Relaxed structures: InAlS2

In InAlS2, a fraction x of the Al atoms was replaced by Ga. Every composition used one cell of 8 atoms with 2 of these sites, and the atoms and the lattice relaxed.

In2AlGaS4 (C2), relaxed in r2SCAN:
{"group": "C2", "cell": {"a": 9.927, "b": 8.282, "c": 5.925, "beta": 125.41}, "sites": [["Al", "2a", 0, 0.0109, 0], ["Ga", "2b", 0, 0.9882, 0.5], ["In", "2a", 0, 0.5752, 0], ["In", "2b", 0, 0.4253, 0.5], ["S", "4c", 0.1488, 0.1496, 0.8865], ["S", "4c", 0.1493, 0.8507, 0.3809]]}
